Monoclinic CoRhAs2S2 from first principles

This crystal was modelled from RhAsS (P213) by replacing 50% of the Rh by Co in an ordered pattern.

How was it computed?
Structure relaxed by HSE06 in the program VASP. Relaxed separately: r2SCAN (VASP) and the machine-learned potential MACE-MPA-0.

Computing times, on virtual CPUs of a shared Intel Xeon server
Method | k-points | One run
HSE06 (VASP) | 2×2×2 | 5.9 min on 6 CPUs
r2SCAN (VASP) | 5×5×5 | 3.7 min on 4 CPUs
revTPSS (VASP) | 5×5×5 | 8.5 min on 2 CPUs
HLE17 (VASP) | 5×5×5 | 7.1 min on 2 CPUs
DSH (VASP) | 3×3×3 | 6.7 min on 16 CPUs
MACE-MPA-0 | n/a | under 1 s on 1 CPU
One run is the wall time to compute the 12-atom cell from scratch, at fixed geometry with those k-points, plus any analysis of its bands, orbitals and charges, which differs between methods. One run of DSH (VASP) leaves out the run for its permittivity. Semilocal runs correct the energies, forces and stresses of HSE06 (VASP) for a coarse k-mesh, and a single run's time leaves them out.

The properties listed below are for a state with no moment on Co. The formation energy's elemental references include the S8 molecule. Optical values are for the mean permittivity over polarisations, from direct transitions, broadened by 0.1 eV or more, and lack excitons, local fields and phonons. They have a k-mesh of their own (8×8×8), which can leave them a few per cent off. For HSE06 they come from its own bands, often on a coarser mesh. The onset of absorption is not the band gap. In tests on known crystals, it was typically 23% too low in PBEsol and 8% too low in r2SCAN, but 9% too high with the hybrid HSE06. In tests on transparent crystals, the index at 589 nm was typically 11% too high in PBEsol and 6% too high in r2SCAN, and 3 or 4% off with the hybrid HSE06. The HSE06 k-mesh is coarse, which can put its gap about 0.1 eV off.

Where are the atoms?
Monoclinic, P21 (No. 4), with a = 5.656 Å, b = 5.660 Å, c = 5.659 Å, β = 90.2°
S 2a (0.123, 0.359, 0.141), 2a (0.394, 0.131, 0.631)
As 2a (0.877, 0.137, 0.363), 2a (0.387, 0.871, 0.129)
Co 2a (0.494, 0.256, 0.256)
Rh 2a (0.005, 0.245, 0.754)

Co has 3 As at 2.35 to 2.37 and 3 S at 2.28 to 2.31 Å.

What does the calculation predict?
Property | HSE06 | r2SCAN | MACE-MPA-0
Band gap (eV) | 1.74 | 1.04 | n/a
Formation energy (eV/atom) | −0.671 | −0.608 | −0.518
Volume per atom (Å³) | 15.10 | 15.35 | 15.78
Onset of strong absorption (10 per μm), in eV | 2.33 | 1.62 | n/a
Reflectance at 589 nm (%) | 39.9 | 51.0 | n/a
Refractive index at 589 nm | 4.42 | 5.23 | n/a

In HSE06 the gap is indirect; the conduction edge is mainly Co d.

What is known of its stability?
At 0 K, PBEsol in the program VASP finds no imaginary vibration at the zone centre. Its HSE06 energy of mixing from RhAsS and CoAsS in the P213 structure is +13 meV/atom.